Relaxed structures: Tl2Au4S3

One point defect at a time was put into Tl2Au4S3: Tl vacancy; H interstitial. The perfect cell has 36 atoms. Its lattice was held, and the atoms relaxed.

A neutral Tl vacancy in Tl2Au4S3 (Pmmn), 36-atom cell, spin-polarized, relaxed in r2SCAN:
35
Lattice="-7.5769 0 -4.8032 7.5769 0 -4.8032 0 -12.1828 0" pbc="T T T"
S -0.006 -8.465 -8.389
S -0.006 -3.717 -8.389
Au 0.007 -10.278 -6.92
Au 0.007 -1.905 -6.92
Tl -1.691 -6.091 -6.095
Tl 1.705 -6.091 -6.07
S -3.815 -9.817 -5.999
S 3.783 -9.815 -6
S -3.815 -2.365 -5.999
S 3.783 -2.368 -6
S -0.037 0 -5.608
Au -5.699 -9.133 -4.796
Au -1.911 -9.141 -4.812
Au 1.88 -9.142 -4.803
Au 5.68 -9.142 -4.799
Au -5.699 -3.05 -4.796
Au -1.911 -3.042 -4.812
Au 1.88 -3.041 -4.803
Au 5.68 -3.041 -4.799
S -3.77 -6.091 -3.974
S 3.791 -6.091 -3.974
S -0.021 -8.461 -3.603
S -0.021 -3.722 -3.603
Tl 2.129 0 -3.575
Tl 5.661 0 -3.634
Tl -2.293 0 -3.495
Au -3.788 -8.029 -2.692
Au 3.778 -8.024 -2.682
Au -3.788 -4.153 -2.692
Au 3.778 -4.159 -2.682
Au 0.009 -10.28 -2.136
Au 0.009 -1.903 -2.136
Tl -1.696 -6.091 -1.277
Tl 1.696 -6.091 -1.219
S 0.188 0 -0.831

A neutral Tl vacancy in Tl2Au4S3 (Pmmn), 36-atom cell, spin-polarized, relaxed in PBEsol:
35
Lattice="-7.4604 0 -4.7296 7.4604 0 -4.7296 0 -11.8725 0" pbc="T T T"
S -0.025 -8.172 -8.249
S -0.025 -3.701 -8.249
Au -0.006 -9.969 -6.781
Au -0.006 -1.904 -6.781
Tl -1.66 -5.936 -6.053
Tl 1.67 -5.936 -6.024
S -3.773 -9.622 -5.911
S 3.717 -9.642 -5.921
S -3.773 -2.251 -5.911
S 3.717 -2.23 -5.921
S -0.014 0 -5.487
Au -5.626 -8.874 -4.72
Au -1.889 -8.915 -4.735
Au 1.846 -8.919 -4.727
Au 5.584 -8.913 -4.733
Au -5.626 -2.998 -4.72
Au -1.889 -2.958 -4.735
Au 1.846 -2.953 -4.727
Au 5.584 -2.959 -4.733
S -3.715 -5.936 -3.95
S 3.741 -5.936 -3.969
S -0.026 -8.191 -3.535
S -0.026 -3.681 -3.535
Tl 2.126 0 -3.457
Tl 5.578 0 -3.545
Tl -2.177 0 -3.375
Au -3.737 -7.869 -2.683
Au 3.715 -7.856 -2.682
Au -3.737 -4.004 -2.683
Au 3.715 -4.017 -2.682
Au 0.021 -9.982 -2.052
Au 0.021 -1.89 -2.052
Tl -1.66 -5.936 -1.32
Tl 1.668 -5.936 -1.262
S 0.236 0 -0.746

A neutral Tl vacancy in Tl2Au4S3 (Pmmn), 36-atom cell, spin-polarized, relaxed in r2SCAN+rVV10:
35
Lattice="-7.5116 0 -4.7363 7.5116 0 -4.7363 0 -11.8847 0" pbc="T T T"
S -0.003 -8.169 -8.291
S -0.003 -3.716 -8.291
Au 0.023 -9.982 -6.825
Au 0.023 -1.902 -6.825
Tl -1.652 -5.942 -6.047
Tl 1.673 -5.942 -6.022
S -3.776 -9.694 -5.907
S 3.742 -9.674 -5.913
S -3.776 -2.191 -5.907
S 3.742 -2.211 -5.913
S -0.02 0 -5.513
Au -5.645 -8.934 -4.727
Au -1.888 -8.929 -4.749
Au 1.862 -8.918 -4.731
Au 5.629 -8.924 -4.74
Au -5.645 -2.951 -4.727
Au -1.888 -2.956 -4.749
Au 1.862 -2.967 -4.731
Au 5.629 -2.96 -4.74
S -3.742 -5.942 -3.939
S 3.757 -5.942 -3.918
S -0.024 -8.16 -3.557
S -0.024 -3.725 -3.557
Tl 2.142 0 -3.472
Tl 5.58 0 -3.536
Tl -2.314 0 -3.405
Au -3.758 -7.882 -2.663
Au -3.758 -4.002 -2.663
Au 3.749 -7.885 -2.64
Au 3.749 -4 -2.64
Au 0.004 -9.984 -2.096
Au 0.004 -1.901 -2.096
Tl -1.67 -5.942 -1.299
Tl 1.655 -5.942 -1.246
S 0.198 0 -0.787

A neutral H interstitial in Tl2Au4S3 (Pmmn), 36-atom cell, relaxed in r2SCAN:
37
Lattice="-7.5769 0 -4.8032 7.5769 0 -4.8032 0 -12.1828 0" pbc="T T T"
S -0.013 -8.806 -8.523
S -0.013 -3.818 -8.41
H -0.013 -7.565 -7.967
Au -0.013 -2.033 -6.907
Au -0.013 -10.392 -6.815
S -3.694 -9.879 -6.056
S 3.668 -9.879 -6.056
Tl -1.748 -6.027 -5.954
Tl 1.722 -6.027 -5.954
S -3.803 -2.382 -5.977
S 3.776 -2.382 -5.977
S -0.013 -0.138 -5.555
Au -5.575 -9.206 -4.871
Au 5.548 -9.206 -4.871
Au -1.861 -9.143 -4.801
Au 1.835 -9.143 -4.801
Au -5.701 -3.093 -4.795
Au -1.914 -3.077 -4.761
Au 1.888 -3.077 -4.761
Au 5.675 -3.093 -4.795
S -3.863 -6.11 -3.964
S 3.836 -6.11 -3.964
S -0.013 -8.432 -3.557
S -0.013 -3.758 -3.555
Tl -5.5 -0.148 -3.511
Tl 5.474 -0.148 -3.511
Tl -2.125 -0.03 -3.486
Tl 2.099 -0.03 -3.486
Au -3.861 -8.045 -2.687
Au 3.835 -8.045 -2.687
Au -3.82 -4.184 -2.657
Au 3.794 -4.184 -2.657
Au -0.013 -10.278 -2.135
Au -0.013 -1.943 -2.092
Tl -1.72 -6.07 -1.348
Tl 1.693 -6.07 -1.348
S -0.013 -0.003 -0.809

A neutral H interstitial in Tl2Au4S3 (Pmmn), 36-atom cell, relaxed in PBEsol:
37
Lattice="-7.4604 0 -4.7296 7.4604 0 -4.7296 0 -11.8725 0" pbc="T T T"
S -0.013 -8.51 -8.38
S -0.013 -3.8 -8.287
Tl 2.047 -0.125 -8.149
H -0.013 -7.244 -7.828
Au -0.013 -2.034 -6.779
Au -0.013 -10.077 -6.679
S -3.646 -9.71 -5.957
S 3.62 -9.71 -5.957
Tl -1.717 -5.891 -5.915
Tl 1.691 -5.891 -5.915
S -3.741 -2.244 -5.886
S 3.714 -2.244 -5.886
S -0.013 -0.141 -5.445
Au -5.5 -8.958 -4.804
Au 5.474 -8.958 -4.804
Au -1.843 -8.912 -4.717
Au 1.817 -8.912 -4.717
Au -5.611 -3.016 -4.724
Au -1.882 -3.005 -4.691
Au 1.856 -3.005 -4.691
Au 5.585 -3.016 -4.724
S -3.799 -5.958 -3.929
S 3.773 -5.958 -3.929
S -0.013 -8.144 -3.503
S -0.013 -3.756 -3.505
Tl 5.387 -0.125 -3.419
Tl -2.103 -0.042 -3.393
Tl 2.077 -0.042 -3.393
Au -3.784 -7.891 -2.667
Au 3.757 -7.891 -2.667
Au -3.76 -4.032 -2.641
Au 3.733 -4.032 -2.641
Au -0.013 -9.977 -2.083
Au -0.013 -1.954 -2.042
Tl -1.682 -5.922 -1.36
Tl 1.656 -5.922 -1.36
S -0.013 -0.013 -0.779

A neutral H interstitial in Tl2Au4S3 (Pmmn), 36-atom cell, relaxed in r2SCAN+rVV10:
37
Lattice="-7.5116 0 -4.7363 7.5116 0 -4.7363 0 -11.8847 0" pbc="T T T"
S -0.013 -8.481 -8.418
S -0.013 -3.839 -8.31
H -0.013 -7.218 -7.902
Au -0.013 -2.041 -6.821
Au -0.013 -10.07 -6.722
S -3.666 -9.757 -5.946
S 3.64 -9.757 -5.946
Tl -1.715 -5.901 -5.902
Tl 1.688 -5.901 -5.902
S -3.771 -2.221 -5.876
S 3.744 -2.221 -5.876
S -0.013 -0.133 -5.488
Au -5.532 -8.972 -4.814
Au 5.506 -8.972 -4.814
Au -1.854 -8.925 -4.721
Au 1.828 -8.925 -4.721
Au -5.651 -3.023 -4.726
Au -1.897 -3.004 -4.695
Au 1.871 -3.004 -4.695
Au 5.625 -3.023 -4.726
S -3.822 -5.971 -3.904
S 3.796 -5.971 -3.904
S -0.013 -8.122 -3.523
S -0.013 -3.779 -3.523
Tl -5.434 -0.12 -3.436
Tl 5.408 -0.12 -3.436
Tl -2.127 -0.042 -3.41
Tl 2.101 -0.042 -3.41
Au -3.816 -7.914 -2.638
Au 3.79 -7.914 -2.638
Au -3.784 -4.035 -2.611
Au 3.758 -4.035 -2.611
Au -0.013 -9.978 -2.115
Au -0.013 -1.957 -2.067
Tl -1.683 -5.933 -1.348
Tl 1.656 -5.933 -1.348
S -0.013 -0.007 -0.8
